Relaxed structures: MoP2

In MoP2, one Mo atom in 12 was replaced by Ti, Ag or Cd. All runs used one cell of 36 atoms, in which the atoms and the lattice relaxed.

Ti substituting for Mo in MoP2 (Cmc21), 1 in 12, relaxed in r2SCAN:
36
Lattice="-4.7698 -5.607 -5.0042 4.7698 5.5938 -4.9892 4.7698 -5.607 -5.0042" pbc="T T T"
P 3.19 -6.381 -13.09
Mo 4.771 -4.563 -12.487
P 1.59 -2.264 -11.502
P 4.765 -2.24 -11.507
P 3.158 -4.837 -10.567
Mo 1.59 -6.672 -10
Mo -0.001 -1.05 -9.986
Mo 3.18 -1.05 -9.986
Mo 6.36 -1.038 -9.979
P 1.59 -8.982 -9.024
P 0.001 -3.354 -8.992
P 3.179 -3.354 -8.992
P 6.36 -3.351 -9.026
P -0.06 -6.408 -8.138
P 3.24 -6.408 -8.138
P 1.59 -0.774 -8.073
P 4.76 -0.774 -8.086
Mo -1.613 -4.567 -7.508
Ti 1.59 -4.629 -7.524
Mo 4.793 -4.567 -7.508
Mo 3.178 1.044 -7.483
Mo 6.36 1.034 -7.487
P -1.587 -2.251 -6.517
P 1.59 -2.264 -6.511
P 4.767 -2.251 -6.517
P 3.184 3.367 -6.502
P -3.18 -4.836 -5.607
P -0.027 -4.838 -5.621
P 3.207 -4.838 -5.621
P 1.59 0.782 -5.592
P 4.791 0.77 -5.563
Mo 0.008 -1.05 -5.002
Mo 3.172 -1.05 -5.002
P 0.001 -3.374 -4.025
P 3.179 -3.374 -4.025
P 1.59 -0.784 -3.096

Ti substituting for Mo in MoP2 (Cmc21), 1 in 12, relaxed in PBEsol:
36
Lattice="-4.7071 -5.5768 -4.9546 4.7071 5.5653 -4.9416 4.7071 -5.5768 -4.9546" pbc="T T T"
P 3.147 -6.357 -12.962
Mo 4.707 -4.54 -12.37
P 1.569 -2.279 -11.38
P 4.702 -2.261 -11.385
P 3.12 -4.796 -10.462
Mo 1.569 -6.63 -9.907
Mo 3.139 -1.038 -9.897
Mo 6.276 -1.03 -9.891
P 1.569 -8.902 -8.927
P 0.006 -3.301 -8.894
P 3.132 -3.301 -8.894
P 6.276 -3.303 -8.931
P -0.051 -6.383 -8.051
P 3.189 -6.383 -8.051
P 1.569 -0.78 -7.994
P 4.698 -0.781 -8.008
Ti 1.569 -4.602 -7.457
Mo -1.59 -4.543 -7.442
Mo 4.728 -4.543 -7.442
Mo 3.138 1.037 -7.415
Mo 6.276 1.027 -7.419
P -1.567 -2.271 -6.448
P 1.569 -2.292 -6.445
P 4.705 -2.271 -6.448
P 3.143 3.316 -6.43
P -3.138 -4.798 -5.552
P -0.015 -4.797 -5.573
P 3.154 -4.797 -5.573
P 1.569 0.786 -5.536
P 4.725 0.78 -5.507
Mo 0.006 -1.042 -4.962
Mo 3.132 -1.042 -4.962
Mo 4.706 4.539 -4.942
P 0 -3.327 -3.979
P 3.138 -3.327 -3.979
P 1.569 -0.792 -3.069

Ag substituting for Mo in MoP2 (Cmc21), 1 in 12, relaxed in r2SCAN:
36
Lattice="-4.7481 -5.6479 -5.0415 4.7481 5.6359 -5.0281 4.7481 -5.6479 -5.0415" pbc="T T T"
P 3.176 -6.437 -13.169
Mo 4.748 -4.589 -12.59
P 1.583 -2.283 -11.597
P 4.781 -2.256 -11.585
P 3.104 -4.885 -10.688
Mo 1.583 -6.744 -10.104
Mo 0.001 -1.088 -10.06
Mo 3.165 -1.088 -10.06
Mo 6.331 -1.081 -10.001
P -0.099 -3.365 -9.154
P 3.264 -3.365 -9.154
P 1.583 -9.057 -9.101
P 6.331 -3.387 -9.08
P -0.068 -6.501 -8.215
P 3.234 -6.501 -8.215
P 1.583 -0.764 -8.113
P 4.737 -0.789 -8.128
Mo -1.587 -4.622 -7.551
Mo 4.753 -4.622 -7.551
Ag 1.583 -4.364 -7.614
Mo 6.331 1.046 -7.557
Mo 3.165 1.059 -7.549
P -1.558 -2.282 -6.565
P 4.723 -2.282 -6.565
P 1.583 -2.17 -6.47
P 3.133 3.391 -6.543
P -3.165 -4.882 -5.647
P -0.031 -4.938 -5.61
P 3.197 -4.938 -5.61
P 1.583 0.799 -5.627
P 4.809 0.762 -5.646
Mo -0.001 -1.041 -5.019
Mo 3.166 -1.041 -5.019
P 0.01 -3.397 -4.071
P 3.155 -3.397 -4.071
P 1.583 -0.79 -3.104

Ag substituting for Mo in MoP2 (Cmc21), 1 in 12, relaxed in PBEsol:
36
Lattice="-4.6904 -5.6081 -4.9896 4.6904 5.603 -4.984 4.6904 -5.6081 -4.9896" pbc="T T T"
P 3.138 -6.395 -13.037
Mo 4.691 -4.551 -12.474
P 1.563 -2.29 -11.473
P 4.723 -2.263 -11.463
P 3.076 -4.836 -10.587
Mo 1.563 -6.687 -10.006
Mo -0.001 -1.067 -9.967
Mo 3.128 -1.067 -9.967
Mo 6.254 -1.061 -9.912
P -0.112 -3.309 -9.057
P 3.239 -3.309 -9.057
P 1.563 -8.956 -9
P 6.254 -3.329 -8.98
P -0.06 -6.453 -8.125
P 3.187 -6.453 -8.125
P 1.563 -0.771 -8.038
P 4.68 -0.787 -8.047
Ag 1.563 -4.374 -7.576
Mo -1.571 -4.589 -7.481
Mo 4.698 -4.589 -7.481
Mo 6.254 1.045 -7.492
Mo 3.127 1.057 -7.484
P -1.542 -2.294 -6.493
P 4.669 -2.294 -6.493
P 3.094 3.345 -6.473
P 1.563 -2.198 -6.403
P -0.023 -4.886 -5.558
P 3.15 -4.886 -5.558
P -3.127 -4.836 -5.585
P 1.563 0.805 -5.574
P 4.741 0.772 -5.597
Mo -0.002 -1.029 -4.979
Mo 3.129 -1.029 -4.979
P 0.013 -3.338 -4.023
P 3.114 -3.338 -4.023
P 1.563 -0.801 -3.076

Cd substituting for Mo in MoP2 (Cmc21), 1 in 12, relaxed in r2SCAN:
36
Lattice="-4.7821 -5.6337 -5.0289 4.7821 5.6451 -5.0416 4.7821 -5.6337 -5.0289" pbc="T T T"
P 3.194 -6.399 -13.153
Mo 4.789 -4.567 -12.577
P 1.594 -2.253 -11.576
P 4.811 -2.226 -11.574
P 3.152 -4.851 -10.676
Mo 1.594 -6.694 -10.059
Mo -0.005 -1.054 -10.047
Mo 3.193 -1.054 -10.047
Mo 6.376 -1.041 -10.012
P -0.207 -3.32 -9.175
P 3.395 -3.32 -9.175
P 1.594 -9.022 -9.066
P 6.376 -3.35 -9.08
P -0.112 -6.499 -8.197
P 3.3 -6.499 -8.197
P 1.594 -0.754 -8.102
P 4.776 -0.765 -8.125
Cd 1.594 -4.427 -7.74
Mo -1.62 -4.601 -7.537
Mo 4.808 -4.601 -7.537
Mo 3.181 1.067 -7.548
Mo 6.376 1.068 -7.545
P -1.58 -2.253 -6.553
P 4.768 -2.253 -6.553
P 1.594 -2.176 -6.474
P 3.159 3.408 -6.545
P -3.188 -4.864 -5.619
P -0.058 -4.923 -5.595
P 3.246 -4.923 -5.595
P 1.594 0.809 -5.63
P 4.818 0.782 -5.647
Mo 0.008 -1.033 -5.018
Mo 3.18 -1.033 -5.018
P 0.009 -3.392 -4.053
P 3.179 -3.392 -4.053
P 1.594 -0.786 -3.093

Cd substituting for Mo in MoP2 (Cmc21), 1 in 12, relaxed in PBEsol:
36
Lattice="-4.7207 -5.5985 -4.9786 4.7207 5.6135 -4.9954 4.7207 -5.5985 -4.9786" pbc="T T T"
P 3.152 -6.363 -13.023
Mo 4.726 -4.534 -12.461
P 1.574 -2.264 -11.452
P 4.749 -2.24 -11.45
P 3.117 -4.811 -10.574
Mo 1.574 -6.646 -9.963
Mo -0.006 -1.034 -9.956
Mo 3.154 -1.034 -9.956
Mo 6.294 -1.025 -9.923
P -0.222 -3.268 -9.079
P 3.369 -3.268 -9.079
P 1.574 -8.93 -8.966
P 6.294 -3.297 -8.981
P -0.11 -6.464 -8.107
P 3.257 -6.464 -8.107
P 1.574 -0.763 -8.027
P 4.716 -0.765 -8.044
Cd 1.574 -4.424 -7.709
Mo -1.601 -4.572 -7.468
Mo 4.748 -4.572 -7.468
Mo 3.142 1.065 -7.482
Mo 6.294 1.064 -7.479
P -1.563 -2.269 -6.48
P 4.71 -2.269 -6.48
P 3.118 3.359 -6.471
P 1.574 -2.205 -6.405
P -3.147 -4.822 -5.558
P 1.574 0.812 -5.575
P 4.751 0.787 -5.595
P -0.044 -4.875 -5.549
P 3.191 -4.875 -5.549
Mo 0.007 -1.025 -4.98
Mo 3.141 -1.025 -4.98
P 0.011 -3.337 -4.007
P 3.136 -3.337 -4.007
P 1.574 -0.797 -3.065
